Relaxed structures: Sm2TiAlO6

In Sm2TiAlO6 at 4.5 GPa, every Ti atom was replaced by Cr, Mn or Ni. Each began in the structure of Sm2TiAlO6, and the atoms and the lattice relaxed at 4.5 GPa within its symmetry.

Sm2CrAlO6 (P4/mmm), at 4.5 GPa, spin-polarized, relaxed in PBE (VASP):
{"group": "P4/mmm", "cell": {"a": 3.766, "c": 7.568}, "sites": [["Al", "1d", 0.5, 0.5, 0.5], ["Cr", "1c", 0.5, 0.5, 0], ["O", "2e", 0, 0.5, 0.5], ["O", "2f", 0, 0.5, 0], ["O", "2h", 0.5, 0.5, 0.2519], ["Sm", "2g", 0, 0, 0.258]]}

Sm2NiAlO6 (P4/mmm), at 4.5 GPa, spin-polarized, relaxed in PBE (VASP):
{"group": "P4/mmm", "cell": {"a": 3.754, "c": 7.435}, "sites": [["Al", "1d", 0.5, 0.5, 0.5], ["Ni", "1c", 0.5, 0.5, 0], ["O", "2e", 0, 0.5, 0.5], ["O", "2f", 0, 0.5, 0], ["O", "2h", 0.5, 0.5, 0.2488], ["Sm", "2g", 0, 0, 0.2473]]}
